Relaxed structures: Ta3MoAs3P

One point defect at a time was put into Ta3MoAs3P: Ta vacancy (site 1 of 3); Ta vacancy (site 3 of 3). The perfect cell has 24 atoms. Its lattice was held, and the atoms relaxed.

Ta3MoAs3P (Cm), relaxed in PBEsol:
{"group": "Cm", "cell": {"a": 11.907, "b": 3.356, "c": 6.811, "beta": 106.62}, "sites": [["As", "2a", 0.1657, 0, 0.8336], ["As", "2a", 0.4169, 0.5, 0.9567], ["As", "2a", 0.4202, 0.5, 0.4619], ["Mo", "2a", 0.4984, 0, 0.7498], ["P", "2a", 0.169, 0, 0.3342], ["Ta", "2a", 0.0063, 0.5, 0.252], ["Ta", "2a", 0.2463, 0.5, 0.6173], ["Ta", "2a", 0.2465, 0.5, 0.1293]]}

A neutral Ta vacancy (site 1 of 3) in Ta3MoAs3P (Cm), 24-atom cell, relaxed in r2SCAN:
23
Lattice="1.9248 -3.3722 -6.5597 -6.0146 5.0582 0.0163 6.0146 5.0582 -0.0163" pbc="T T T"
Ta -1.387 0.018 -5.712
Ta 4.62 1.669 -5.696
Ta -1.365 3.372 -5.691
Ta 1.552 1.722 -4.958
Ta 1.493 -1.711 -4.882
Ta 1.503 5.056 -4.905
P 3.301 -0.042 -4.367
P -2.729 1.683 -4.374
P 3.331 3.408 -4.352
As 0.089 0.032 -3.512
As 0.092 3.358 -3.497
As -0.051 6.732 -3.495
Ta -2.301 3.352 -2.502
Ta 3.718 5.078 -2.515
Mo 0.476 1.686 -1.586
Mo 0.506 5.014 -1.598
Mo 0.502 8.477 -1.619
As 2.385 3.324 -1.18
As -3.621 5.106 -1.16
As 2.284 6.745 -1.093
As -0.917 3.368 -0.28
As 5.084 5.046 -0.296
As -0.997 6.752 -0.341

A neutral Ta vacancy (site 1 of 3) in Ta3MoAs3P (Cm), 24-atom cell, relaxed in PBEsol:
23
Lattice="1.9176 -3.3559 -6.5355 -5.9536 5.0338 0.0277 5.9536 5.0338 -0.0277" pbc="T T T"
Ta -1.367 0.021 -5.686
Ta 4.588 1.654 -5.695
Ta -1.347 3.359 -5.655
Ta 1.48 -1.7 -4.857
Ta 1.536 1.714 -4.94
Ta 1.489 5.027 -4.887
P 3.279 -0.02 -4.337
P -2.695 1.674 -4.348
P 3.312 3.374 -4.33
As 0.096 0.037 -3.5
As 0.099 3.339 -3.482
As -0.063 6.697 -3.468
Ta -2.277 3.332 -2.486
Ta 3.682 5.057 -2.511
Mo 0.471 1.678 -1.585
Mo 0.506 4.985 -1.594
Mo 0.503 8.441 -1.618
As 2.383 3.287 -1.192
As -3.563 5.099 -1.153
As 2.263 6.713 -1.089
As -0.992 6.721 -0.36
As -0.903 3.349 -0.273
As 5.041 5.024 -0.301

A neutral Ta vacancy (site 3 of 3) in Ta3MoAs3P (Cm), 24-atom cell, relaxed in r2SCAN:
23
Lattice="1.9248 -3.3722 -6.5597 -6.0146 5.0582 0.0163 6.0146 5.0582 -0.0163" pbc="T T T"
Ta -1.365 -0.048 -5.674
Ta 4.621 1.687 -5.71
Ta -1.361 3.418 -5.68
Ta 1.503 -1.672 -4.908
Ta 1.498 5.051 -4.91
P 3.268 -0.018 -4.375
P -2.702 1.69 -4.38
P 3.255 3.385 -4.379
As 0.14 3.279 -3.554
As 0.142 0.064 -3.524
As 0.048 6.752 -3.542
Ta 3.717 1.691 -2.495
Ta -2.255 3.376 -2.506
Ta 3.741 5.054 -2.548
Mo 0.443 5.046 -1.681
Mo 0.437 1.694 -1.616
Mo 0.42 8.432 -1.646
As 2.307 3.38 -1.109
As -3.699 5.06 -1.06
As 2.304 6.735 -1.112
As 5.061 5.057 -0.302
As -0.879 6.686 -0.265
As -0.891 3.446 -0.246

A neutral Ta vacancy (site 3 of 3) in Ta3MoAs3P (Cm), 24-atom cell, relaxed in PBEsol:
23
Lattice="1.9176 -3.3559 -6.5355 -5.9536 5.0338 0.0277 5.9536 5.0338 -0.0277" pbc="T T T"
Ta 4.581 1.681 -5.696
Ta -1.341 3.397 -5.654
Ta -1.348 -0.046 -5.647
Ta 1.493 -1.67 -4.892
Ta 1.487 5.034 -4.893
P 3.234 -0.004 -4.365
P -2.664 1.684 -4.355
P 3.216 3.352 -4.369
As 0.162 3.247 -3.55
As 0.163 0.077 -3.518
As 0.055 6.721 -3.524
Ta 3.706 5.026 -2.551
Ta 3.683 1.68 -2.49
Ta -2.228 3.364 -2.494
Mo 0.444 5.018 -1.682
Mo 0.432 1.691 -1.605
Mo 0.417 8.389 -1.64
As 2.291 3.365 -1.107
As 2.291 6.704 -1.117
As -3.662 5.033 -1.045
As 5.009 5.032 -0.314
As -0.877 3.447 -0.224
As -0.862 6.638 -0.244
